Relaxed structures: ErTaO4

Films of ErTaO4 with (100) faces were cut to different thicknesses. Each has the bulk's composition, and bare surfaces. Indices refer to the conventional cell of the ordered crystal (I-4m2). The in-plane lattice was held at the bulk's, and all atoms relaxed.

The (100) surface of ErTaO4 (I-4m2), 4.0 Å film, spin-polarized, relaxed in PBEsol (VASP):
12
Lattice="3.987 0 0 0 10.9108 0 0 0 14.9931" pbc="T T F"
O 1.994 3.452 5.93
O 0 6.324 6.43
Er 1.994 5.538 6.622
O 0 9.759 6.568
O 1.994 7.708 7.39
Ta 0 8.135 7.398
O 0 2.252 7.604
Ta 1.994 2.68 7.596
Er 0 0.082 8.371
O 1.994 4.304 8.425
O 1.994 0.869 8.564
O 0 8.907 9.063

The (100) surface of ErTaO4 (I-4m2), 8.0 Å film, spin-polarized, relaxed in PBEsol (VASP):
24
Lattice="3.987 0 0 0 10.9108 0 0 0 18.9793" pbc="T T F"
O 0 6.266 6.042
O 1.994 3.296 6.333
Er 1.994 5.45 6.402
O 0 9.814 6.421
O 1.994 7.724 6.901
Ta 0 8.082 6.96
Ta 1.994 2.794 8.111
O 1.994 0.801 8.241
O 0 2.468 8.256
Er 0 0.014 8.406
O 1.994 4.814 8.435
O 0 8.487 8.763
O 1.994 3.031 10.217
O 0 10.269 10.544
Er 1.994 5.469 10.574
O 0 6.256 10.738
O 1.994 7.923 10.723
Ta 0 8.25 10.869
Ta 1.994 2.626 12.02
O 0 2.268 12.078
O 1.994 4.359 12.558
O 0 8.751 12.646
Er 0 10.905 12.578
O 1.994 0.811 12.937
